TiW2ZrSi4 (Pmm2)

This crystal was modelled from TiW2TaSi4 (Pmm2; itself made from TiSi by substitution) by replacing Ta by Zr.

Method
Structure relaxed by PBE in the program VASP. Relaxed separately: the machine-learned potential PET-MAD-S 1.6.

Computing times, on virtual CPUs of a shared server
Method | k-points | One run
PBE (VASP) | 13×5×8 | 3.9 min on 2 CPUs
MS2 (VASP) | 13×5×8 | 10 min on 2 CPUs
PET-MAD-S 1.6 | n/a | under 1 s on 1 CPU
One run is the wall time to compute the 8-atom cell from scratch, at fixed geometry with those k-points, plus any analysis of its bands, orbitals and charges, which differs between methods.

The density of states is a broadened average over interpolated bands, and can be 20% or more from the value at the Fermi level itself.

Structure
The crystal is orthorhombic (Pmm2). Its primitive cell in extended XYZ format, in Å:
8
Lattice="3.0224 0 0 0 8.0106 0 0 0 5.2287" pbc="T T T"
Si 0 6.131 3.362
Si 0 1.879 3.362
Si 1.511 1.921 0.649
Si 1.511 6.09 0.649
Ti 0 4.005 5.059
Zr 1.511 4.005 2.449
W 1.511 0 2.437
W 0 0 5.07

Stability
At 0 K, PET-MAD-S 1.6 finds no imaginary vibration in a supercell of 64 atoms.

Properties
Property | Method and value
Formation energy (eV/atom) | PBE gives −0.246, PET-MAD-S 1.6 gives −0.249
Volume per atom (Å³) | PBE gives 15.82, PET-MAD-S 1.6 gives 16.12
Bulk modulus (GPa) | PET-MAD-S 1.6 gives 142
Density of states at E_F (states/eV per atom) | PBE gives 0.46

It has no band gap in PBE, and the states at the Fermi level are mainly W d and Ti d.